CuAuIn3 (P2/m)

CuAuIn3 was derived from Pd2In3 (P-3m1) by making a 1 + 1 superlattice of Pd and Au (11-20) planes, then replacing Pd by Cu.

How was it computed?
The geometry is from r2SCAN (VASP, 500 eV cutoff) under symmetry constraints. Values from PBEsol (GPAW) and the machine-learned potential MACE-MPA-0 follow a separate relaxation.

Computing times, on virtual CPUs of a shared AMD EPYC server
Method | k-points | One run
r2SCAN (VASP) | 7×6×4 | not given
PBEsol (GPAW) | 7×6×4 | 2.2 min on 8 CPUs
MACE-MPA-0 | n/a | under 1 s on 1 CPU
One run is the wall time to compute the 10-atom cell from scratch, at fixed geometry with those k-points, plus any analysis of its bands, orbitals and charges, which differs between methods.

A machine-learned potential finds that this structure, once disturbed, distorts and gains at least 8 meV per atom. The density of states is a broadened average over interpolated bands, and can be 20% or more from the value at the Fermi level itself.

What does the calculation predict?
Property | Method and value
Formation energy (eV/atom) | r2SCAN gives −0.083, PBEsol gives −0.064, MACE-MPA-0 gives −0.050
Volume per atom (Å³) | r2SCAN gives 21.36, PBEsol gives 20.78, MACE-MPA-0 gives 22.15
Bulk modulus (GPa) | MACE-MPA-0 gives 52
Density of states at E_F (states/eV per atom) | r2SCAN gives 0.36, PBEsol gives 0.38

It has no band gap in r2SCAN.

What is known of its stability?
At 0 K, MACE-MPA-0 finds a vibration that is very soft or unstable.

Where are the atoms?
data_CuAuIn3
_symmetry_space_group_name_H-M 'P2/m'
_symmetry_Int_Tables_number 10
_cell_length_a 6.082
_cell_length_b 4.477
_cell_length_c 7.855
_cell_angle_alpha 90
_cell_angle_beta 92.76
_cell_angle_gamma 90
loop_
_atom_site_label
_atom_site_fract_x
_atom_site_fract_y
_atom_site_fract_z
Au1 0.2286 0 0.3354
Cu1 0.8426 0.5 0.1558
In1 0 0 0
In2 0 0.5 0.5
In3 0.3067 0 0.6876
In4 0.3684 0.5 0.1578